Hexagonal Au2AgBi from first principles

Au2AgBi was derived from Au2AgSn (P-6m2; itself made from AuSn by substitution) by replacing Sn by Bi.

We optimised the atoms and lattice with plane-wave PBEsol in VASP, keeping the symmetry. For comparison we relaxed it with the machine-learned potential PET-OMat-S.

Computing times, on virtual CPUs of a shared server
Method | k-points | One run
PBEsol (VASP) | 10×10×7 | 48 s on 1 CPU
r2SCAN (VASP) | 10×10×7 | 3.5 min on 1 CPU
PET-OMat-S | n/a | under 1 s on 1 CPU
One run is the wall time to compute the 4-atom cell from scratch, at fixed geometry with those k-points, plus any analysis of its bands, orbitals and charges, which differs between methods.

A machine-learned potential finds that this structure, once disturbed, distorts and gains at least 19 meV per atom. The density of states is a broadened average over interpolated bands, and can be 20% or more from the value at the Fermi level itself. The Fermi velocity is from interpolated bands, which at times puts it 10 to 20% too low.

{"space_group": "P-6m2 (No. 187)", "abc_angstrom": [4.31, 4.31, 5.559], "angles": [90, 90, 120], "sites": [["Ag", "1f", 0.6667, 0.3333, 0.5], ["Bi", "1c", 0.3333, 0.6667, 0], ["Au", "2g", 0, 0, 0.2594]]}

Property | PBEsol | PET-OMat-S
Formation energy (eV/atom) | 0.080 | 0.054
Volume per atom (Å³) | 22.36 | 23.74
Density of states at E_F (states/eV per atom) | 0.41 | n/a
Mean Fermi velocity (10⁵ m/s) | 8.6 | n/a

It has no band gap in PBEsol.

At 0 K, PET-OMat-S finds almost no stiffness against one strain. In PBEsol it is unstable against its elements.